Relaxed structures: PtIn2

The amount of Sn in PtIn2 was varied, by putting it in place of one Pt atom in cells of 48, 24 and 12 atoms. In each cell the atoms and the lattice relaxed.

PtIn2 (Fm-3m), relaxed in LDA (VASP):
{"group": "Fm-3m", "cell": {"a": 6.323}, "sites": [["In", "8c", 0.25, 0.25, 0.25], ["Pt", "4a", 0, 0, 0]]}

PtIn2 (Fm-3m), relaxed in SG4 (VASP):
{"group": "Fm-3m", "cell": {"a": 6.368}, "sites": [["In", "8c", 0.25, 0.25, 0.25], ["Pt", "4a", 0, 0, 0]]}

PtIn2 (Fm-3m), relaxed in rSCAN (VASP):
{"group": "Fm-3m", "cell": {"a": 6.409}, "sites": [["In", "8c", 0.25, 0.25, 0.25], ["Pt", "4a", 0, 0, 0]]}

PtIn2 (Fm-3m), relaxed in optB88-vdW (SIESTA):
{"group": "Fm-3m", "cell": {"a": 6.514}, "sites": [["In", "8c", 0.25, 0.25, 0.25], ["Pt", "4a", 0, 0, 0]]}

Sn substituting for Pt in PtIn2 (Fm-3m), 6.25% Sn, relaxed in r2SCAN (our DFT code):
{"group": "Im-3m", "cell": {"a": 12.874}, "sites": [["In", "16f", 0.1337, 0.1337, 0.1337], ["In", "48k", 0.1235, 0.3755, 0.3755], ["Pt", "6b", 0, 0, 0.5], ["Pt", "24h", 0, 0.2513, 0.2513], ["Sn", "2a", 0, 0, 0]]}

Sn substituting for Pt in PtIn2 (Fm-3m), 6.25% Sn, relaxed in PBEsol (our DFT code):
{"group": "Im-3m", "cell": {"a": 12.811}, "sites": [["In", "16f", 0.1335, 0.1335, 0.1335], ["In", "48k", 0.1235, 0.3755, 0.3755], ["Pt", "6b", 0, 0, 0.5], ["Pt", "24h", 0, 0.2513, 0.2513], ["Sn", "2a", 0, 0, 0]]}

Sn substituting for Pt in PtIn2 (Fm-3m), 6.25% Sn, relaxed in SG4 (VASP):
{"group": "Im-3m", "cell": {"a": 12.8}, "sites": [["In", "16f", 0.1334, 0.1334, 0.1334], ["In", "48k", 0.1236, 0.3755, 0.3755], ["Pt", "6b", 0, 0, 0.5], ["Pt", "24h", 0, 0.2512, 0.2512], ["Sn", "2a", 0, 0, 0]]}

Sn substituting for Pt in PtIn2 (Fm-3m), 6.25% Sn, relaxed in optB88-vdW (SIESTA):
{"group": "Im-3m", "cell": {"a": 13.104}, "sites": [["In", "16f", 0.1332, 0.1332, 0.1332], ["In", "48k", 0.1236, 0.3755, 0.3755], ["Pt", "6b", 0, 0, 0.5], ["Pt", "24h", 0, 0.2513, 0.2513], ["Sn", "2a", 0, 0, 0]]}

Sn substituting for Pt in PtIn2 (Fm-3m), 12.5% Sn, relaxed in r2SCAN (our DFT code):
{"group": "Fm-3m", "cell": {"a": 12.944}, "sites": [["In", "32f", 0.1232, 0.1232, 0.3768], ["In", "32f", 0.1329, 0.1329, 0.1329], ["Pt", "4b", 0, 0, 0.5], ["Pt", "24d", 0, 0.25, 0.25], ["Sn", "4a", 0, 0, 0]]}

Sn substituting for Pt in PtIn2 (Fm-3m), 12.5% Sn, relaxed in PBEsol (our DFT code):
{"group": "Fm-3m", "cell": {"a": 12.881}, "sites": [["In", "32f", 0.1233, 0.1233, 0.3767], ["In", "32f", 0.1329, 0.1329, 0.1329], ["Pt", "4b", 0, 0, 0.5], ["Pt", "24d", 0, 0.25, 0.25], ["Sn", "4a", 0, 0, 0]]}

Sn substituting for Pt in PtIn2 (Fm-3m), 12.5% Sn, relaxed in SG4 (VASP):
{"group": "Fm-3m", "cell": {"a": 12.868}, "sites": [["In", "32f", 0.1232, 0.1232, 0.3768], ["In", "32f", 0.1328, 0.1328, 0.1328], ["Pt", "4b", 0, 0, 0.5], ["Pt", "24d", 0, 0.25, 0.25], ["Sn", "4a", 0, 0, 0]]}

Sn substituting for Pt in PtIn2 (Fm-3m), 12.5% Sn, relaxed in optB88-vdW (SIESTA):
{"group": "Fm-3m", "cell": {"a": 13.187}, "sites": [["In", "32f", 0.1231, 0.1231, 0.3769], ["In", "32f", 0.1329, 0.1329, 0.1329], ["Pt", "4b", 0, 0, 0.5], ["Pt", "24d", 0, 0.25, 0.25], ["Sn", "4a", 0, 0, 0]]}

Sn substituting for Pt in PtIn2 (Fm-3m), 25% Sn, relaxed in r2SCAN (our DFT code):
{"group": "Pm-3m", "cell": {"a": 6.545}, "sites": [["In", "8g", 0.2623, 0.2623, 0.2623], ["Pt", "3c", 0, 0.5, 0.5], ["Sn", "1a", 0, 0, 0]]}

Sn substituting for Pt in PtIn2 (Fm-3m), 25% Sn, relaxed in PBEsol (our DFT code):
{"group": "Pm-3m", "cell": {"a": 6.511}, "sites": [["In", "8g", 0.262, 0.262, 0.262], ["Pt", "3c", 0, 0.5, 0.5], ["Sn", "1a", 0, 0, 0]]}

Sn substituting for Pt in PtIn2 (Fm-3m), 25% Sn, relaxed in LDA (VASP):
{"group": "Pm-3m", "cell": {"a": 6.455}, "sites": [["In", "8g", 0.2617, 0.2617, 0.2617], ["Pt", "3c", 0, 0.5, 0.5], ["Sn", "1a", 0, 0, 0]]}

Sn substituting for Pt in PtIn2 (Fm-3m), 25% Sn, relaxed in SG4 (VASP):
{"group": "Pm-3m", "cell": {"a": 6.504}, "sites": [["In", "8g", 0.2619, 0.2619, 0.2619], ["Pt", "3c", 0, 0.5, 0.5], ["Sn", "1a", 0, 0, 0]]}

Sn substituting for Pt in PtIn2 (Fm-3m), 25% Sn, relaxed in rSCAN (VASP):
{"group": "Pm-3m", "cell": {"a": 6.549}, "sites": [["In", "8g", 0.2621, 0.2621, 0.2621], ["Pt", "3c", 0, 0.5, 0.5], ["Sn", "1a", 0, 0, 0]]}

Sn substituting for Pt in PtIn2 (Fm-3m), 25% Sn, relaxed in HSE06 (our DFT code):
{"group": "Pm-3m", "cell": {"a": 6.544}, "sites": [["In", "8g", 0.2624, 0.2624, 0.2624], ["Pt", "3c", 0, 0.5, 0.5], ["Sn", "1a", 0, 0, 0]]}

Sn substituting for Pt in PtIn2 (Fm-3m), 25% Sn, relaxed in optB88-vdW (SIESTA):
{"group": "Pm-3m", "cell": {"a": 6.664}, "sites": [["In", "8g", 0.2617, 0.2617, 0.2617], ["Pt", "3c", 0, 0.5, 0.5], ["Sn", "1a", 0, 0, 0]]}
